Relaxed structures: Zr2PtPdAl2

One point defect at a time was put into Zr2PtPdAl2: Zr vacancy; Al-on-Zr antisite; Pt vacancy. The perfect cell has 36 atoms. Its lattice was held, and the atoms relaxed.

Zr2PtPdAl2 (P-6m2), relaxed in r2SCAN:
{"group": "P-6m2", "cell": {"a": 4.542, "c": 5.772}, "sites": [["Al", "1c", "1/3", "2/3", 0], ["Al", "1f", "2/3", "1/3", 0.5], ["Pd", "1e", "2/3", "1/3", 0], ["Pt", "1d", "1/3", "2/3", 0.5], ["Zr", "2g", 0, 0, 0.2514]]}

A neutral Zr vacancy in Zr2PtPdAl2 (P-6m2), 36-atom cell, relaxed in r2SCAN:
{"group": "P31m", "cell": {"a": 7.867, "c": 11.544}, "sites": [["Al", "3c", 0, 0.3104, 0.2193], ["Al", "3c", 0, 0.3342, 0.7542], ["Al", "3c", 0, 0.6682, 0.4971], ["Al", "3c", 0, 0.6884, 0.0318], ["Pd", "3c", 0, 0.3336, 0.506], ["Pd", "3c", 0, 0.3372, 0.9903], ["Pt", "3c", 0, 0.6641, 0.2621], ["Pt", "3c", 0, 0.6679, 0.7374], ["Zr", "1a", 0, 0, 0.366], ["Zr", "1a", 0, 0, 0.6276], ["Zr", "1a", 0, 0, 0.8794], ["Zr", "2b", "1/3", "2/3", 0.1285], ["Zr", "2b", "1/3", "2/3", 0.3693], ["Zr", "2b", "1/3", "2/3", 0.6254], ["Zr", "2b", "1/3", "2/3", 0.8805]]}

A neutral Zr vacancy in Zr2PtPdAl2 (P-6m2), 36-atom cell, relaxed in PBEsol:
{"group": "P31m", "cell": {"a": 7.84, "c": 11.364}, "sites": [["Al", "3c", 0, 0.3138, 0.9747], ["Al", "3c", 0, 0.3325, 0.5009], ["Al", "3c", 0, 0.6658, 0.2487], ["Al", "3c", 0, 0.6875, 0.776], ["Pd", "3c", 0, 0.6611, 0.0089], ["Pd", "3c", 0, 0.6665, 0.4963], ["Pt", "3c", 0, 0.3324, 0.2553], ["Pt", "3c", 0, 0.3379, 0.7393], ["Zr", "1a", 0, 0, 0.1238], ["Zr", "1a", 0, 0, 0.3731], ["Zr", "1a", 0, 0, 0.6317], ["Zr", "2b", "1/3", "2/3", 0.1207], ["Zr", "2b", "1/3", "2/3", 0.3748], ["Zr", "2b", "1/3", "2/3", 0.63], ["Zr", "2b", "1/3", "2/3", 0.8728]]}

A neutral Al-on-Zr antisite in Zr2PtPdAl2 (P-6m2), 36-atom cell, relaxed in r2SCAN:
{"group": "P31m", "cell": {"a": 7.867, "c": 11.544}, "sites": [["Al", "1a", 0, 0, 0.1242], ["Al", "3c", 0, 0.3292, 0.2516], ["Al", "3c", 0, 0.3349, 0.7483], ["Al", "3c", 0, 0.6651, 0.504], ["Al", "3c", 0, 0.6704, 0.9993], ["Pd", "3c", 0, 0.3267, 0.0111], ["Pd", "3c", 0, 0.3335, 0.4937], ["Pt", "3c", 0, 0.6674, 0.7568], ["Pt", "3c", 0, 0.6727, 0.2346], ["Zr", "1a", 0, 0, 0.376], ["Zr", "1a", 0, 0, 0.626], ["Zr", "1a", 0, 0, 0.872], ["Zr", "2b", "1/3", "2/3", 0.1247], ["Zr", "2b", "1/3", "2/3", 0.3667], ["Zr", "2b", "1/3", "2/3", 0.6276], ["Zr", "2b", "1/3", "2/3", 0.8828]]}

A neutral Al-on-Zr antisite in Zr2PtPdAl2 (P-6m2), 36-atom cell, relaxed in PBEsol:
{"group": "P31m", "cell": {"a": 7.84, "c": 11.364}, "sites": [["Al", "1a", 0, 0, 0.8761], ["Al", "3c", 0, 0.3294, 0.0001], ["Al", "3c", 0, 0.3357, 0.4988], ["Al", "3c", 0, 0.6644, 0.2494], ["Al", "3c", 0, 0.6705, 0.7492], ["Pd", "3c", 0, 0.6676, 0.5039], ["Pd", "3c", 0, 0.6715, 0.9926], ["Pt", "3c", 0, 0.3288, 0.7594], ["Pt", "3c", 0, 0.3321, 0.2471], ["Zr", "1a", 0, 0, 0.1297], ["Zr", "1a", 0, 0, 0.3745], ["Zr", "1a", 0, 0, 0.6225], ["Zr", "2b", "1/3", "2/3", 0.1178], ["Zr", "2b", "1/3", "2/3", 0.373], ["Zr", "2b", "1/3", "2/3", 0.6321], ["Zr", "2b", "1/3", "2/3", 0.8748]]}

A neutral Pt vacancy in Zr2PtPdAl2 (P-6m2), 36-atom cell, relaxed in r2SCAN:
{"group": "P-62m", "cell": {"a": 7.867, "c": 11.544}, "sites": [["Al", "2e", 0, 0, 0.2756], ["Al", "3f", 0, 0.649, 0], ["Al", "3g", 0, 0.674, 0.5], ["Al", "4h", "1/3", "2/3", 0.239], ["Pd", "6i", 0, 0.6663, 0.2429], ["Pt", "1b", 0, 0, 0.5], ["Pt", "2c", "1/3", "2/3", 0], ["Pt", "2d", "1/3", "2/3", 0.5], ["Zr", "6i", 0, 0.3104, 0.1216], ["Zr", "6i", 0, 0.3441, 0.3719]]}

A neutral Pt vacancy in Zr2PtPdAl2 (P-6m2), 36-atom cell, relaxed in PBEsol:
{"group": "P-62m", "cell": {"a": 7.84, "c": 11.364}, "sites": [["Al", "2e", 0, 0, 0.2292], ["Al", "3f", 0, 0.3288, 0], ["Al", "3g", 0, 0.3456, 0.5], ["Al", "4h", "1/3", "2/3", 0.2563], ["Pd", "6i", 0, 0.3336, 0.2575], ["Pt", "1a", 0, 0, 0], ["Pt", "2c", "1/3", "2/3", 0], ["Pt", "2d", "1/3", "2/3", 0.5], ["Zr", "6i", 0, 0.6595, 0.1274], ["Zr", "6i", 0, 0.6842, 0.3779]]}
